Relaxed structures: MgCdC2O6

A uniaxial stress strained MgCdC2O6 along [11-20]. Positive strain is tensile. The atoms and the rest of the lattice relaxed, so that the only stress is the imposed one.

MgCdC2O6 (R-3), -1.5% uniaxial strain along [11-20], relaxed in r2SCAN (VASP):
{"group": "P-1", "cell": {"a": 4.723, "b": 4.793, "c": 5.886, "alpha": 66.05, "beta": 89.87, "gamma": 60.49}, "sites": [["C", "2i", 0.2567, 0.4887, 0.7668], ["Cd", "1f", 0.5, 0, 0.5], ["Mg", "1a", 0, 0, 0], ["O", "2i", 0.0027, 0.7716, 0.7649], ["O", "2i", 0.2249, 0.2372, 0.7657], ["O", "2i", 0.4573, 0.5401, 0.2345]]}

MgCdC2O6 (R-3), -1.5% uniaxial strain along [11-20], relaxed in PBEsol (VASP):
{"group": "P-1", "cell": {"a": 4.73, "b": 4.801, "c": 5.87, "alpha": 65.95, "beta": 89.9, "gamma": 60.49}, "sites": [["C", "2i", 0.2561, 0.4897, 0.7655], ["Cd", "1f", 0.5, 0, 0.5], ["Mg", "1a", 0, 0, 0], ["O", "2i", 0.0009, 0.772, 0.7638], ["O", "2i", 0.2261, 0.2367, 0.7646], ["O", "2i", 0.4582, 0.5375, 0.2356]]}

MgCdC2O6 (R-3), -3% uniaxial strain along [11-20], relaxed in r2SCAN (VASP):
{"group": "P-1", "cell": {"a": 4.651, "b": 4.792, "c": 5.9, "alpha": 66.23, "beta": 89.73, "gamma": 60.98}, "sites": [["C", "2i", 0.2582, 0.4884, 0.767], ["Cd", "1f", 0.5, 0, 0.5], ["Mg", "1a", 0, 0, 0], ["O", "2i", 0.0032, 0.7704, 0.7647], ["O", "2i", 0.2254, 0.237, 0.7663], ["O", "2i", 0.4522, 0.5399, 0.2342]]}

MgCdC2O6 (R-3), -3% uniaxial strain along [11-20], relaxed in PBEsol (VASP):
{"group": "P-1", "cell": {"a": 4.658, "b": 4.8, "c": 5.884, "alpha": 66.16, "beta": 89.77, "gamma": 60.98}, "sites": [["C", "2i", 0.2578, 0.4893, 0.7658], ["Cd", "1f", 0.5, 0, 0.5], ["Mg", "1a", 0, 0, 0], ["O", "2i", 0.0016, 0.7707, 0.7637], ["O", "2i", 0.2267, 0.2365, 0.7653], ["O", "2i", 0.4529, 0.5373, 0.2353]]}

MgCdC2O6 (R-3), -4.5% uniaxial strain along [11-20], relaxed in r2SCAN (VASP):
{"group": "P-1", "cell": {"a": 4.579, "b": 4.792, "c": 5.914, "alpha": 66.45, "beta": 89.6, "gamma": 61.49}, "sites": [["C", "2i", 0.2601, 0.4881, 0.7673], ["Cd", "1f", 0.5, 0, 0.5], ["Mg", "1a", 0, 0, 0], ["O", "2i", 0.004, 0.7691, 0.7645], ["O", "2i", 0.2264, 0.2366, 0.7669], ["O", "2i", 0.4466, 0.5394, 0.2338]]}

MgCdC2O6 (R-3), -4.5% uniaxial strain along [11-20], relaxed in PBEsol (VASP):
{"group": "P-1", "cell": {"a": 4.586, "b": 4.8, "c": 5.9, "alpha": 66.37, "beta": 89.69, "gamma": 61.49}, "sites": [["C", "2i", 0.2593, 0.4893, 0.766], ["Cd", "1f", 0.5, 0, 0.5], ["Mg", "1a", 0, 0, 0], ["O", "2i", 0.0021, 0.7698, 0.7634], ["O", "2i", 0.2273, 0.2365, 0.7659], ["O", "2i", 0.4477, 0.5366, 0.235]]}

MgCdC2O6 (R-3), -4.5% uniaxial strain along [11-20], other dimensions held, relaxed in r2SCAN (VASP):
{"group": "P-1", "cell": {"a": 4.579, "b": 4.742, "c": 5.828, "alpha": 66.57, "beta": 66.87, "gamma": 61.13}, "sites": [["C", "2i", 0.2575, 0.2565, 0.2328], ["Cd", "1h", 0.5, 0.5, 0.5], ["Mg", "1a", 0, 0, 0], ["O", "2i", 0.0013, 0.539, 0.2338], ["O", "2i", 0.2237, 0.0022, 0.2349], ["O", "2i", 0.4494, 0.7735, 0.7655]]}

MgCdC2O6 (R-3), -4.5% uniaxial strain along [11-20], other dimensions held, relaxed in PBEsol (VASP):
{"group": "P-1", "cell": {"a": 4.586, "b": 4.749, "c": 5.811, "alpha": 66.46, "beta": 66.76, "gamma": 61.13}, "sites": [["C", "2i", 0.257, 0.2561, 0.2341], ["Cd", "1h", 0.5, 0.5, 0.5], ["Mg", "1a", 0, 0, 0], ["O", "2i", 0.0003, 0.4615, 0.7651], ["O", "2i", 0.2249, 0.0008, 0.2358], ["O", "2i", 0.4501, 0.7722, 0.7644]]}
